Relaxed structures: Th2NBiO

Films of Th2NBiO with (100) faces were cut to different thicknesses. Each has the bulk's composition, and bare surfaces. The in-plane lattice was held at the bulk's, and all atoms relaxed.

The (100) surface of Th2NBiO (I-4m2), 4.1 Å film, relaxed in PBEsol (VASP):
10
Lattice="12.8436 0 0 0 4.0517 0 0 0 15.0259" pbc="T T F"
Bi 12.837 0 5.764
Th 2.399 2.026 6.253
Th 10.411 2.026 6.332
O 3.506 0 6.492
N 9.377 0 6.67
N 2.956 2.026 8.356
O 9.928 2.026 8.534
Th 3.989 0 8.694
Th 8.821 0 8.773
Bi 6.416 2.026 9.262

The (100) surface of Th2NBiO (I-4m2), 6.1 Å film, relaxed in PBEsol (VASP):
15
Lattice="12.8436 0 0 0 4.0517 0 0 0 17.0518" pbc="T T F"
O 2.907 0 6.504
Th 10.849 2.026 6.501
N 9.923 0 6.553
Th 1.953 2.026 6.602
Bi 6.429 2.026 7.009
Th 4.277 0 8.526
Th 8.631 0 8.526
Bi 12.841 0 8.526
N 3.044 2.026 8.526
O 9.836 2.026 8.526
Bi 6.429 2.026 10.043
O 2.907 0 10.548
N 9.923 0 10.499
Th 1.953 2.026 10.45
Th 10.849 2.026 10.551

The (100) surface of Th2NBiO (I-4m2), 8.1 Å film, relaxed in PBEsol (VASP):
20
Lattice="12.8436 0 0 0 4.0517 0 0 0 19.0776" pbc="T T F"
N 9.825 0 6.514
Th 10.746 2.026 6.483
O 3.053 0 6.676
Bi 6.342 2.026 6.658
Th 2.116 2.026 6.786
Th 8.427 0 8.337
Bi 12.821 0 8.324
O 9.642 2.026 8.439
Th 4.455 0 8.595
N 3.213 2.026 8.661
N 9.635 0 10.417
Th 10.877 2.026 10.483
O 3.22 0 10.638
Th 2.005 2.026 10.741
Bi 6.399 2.026 10.754
Th 8.537 0 12.292
Bi 12.763 0 12.419
O 9.475 2.026 12.402
Th 4.325 0 12.595
N 3.403 2.026 12.564
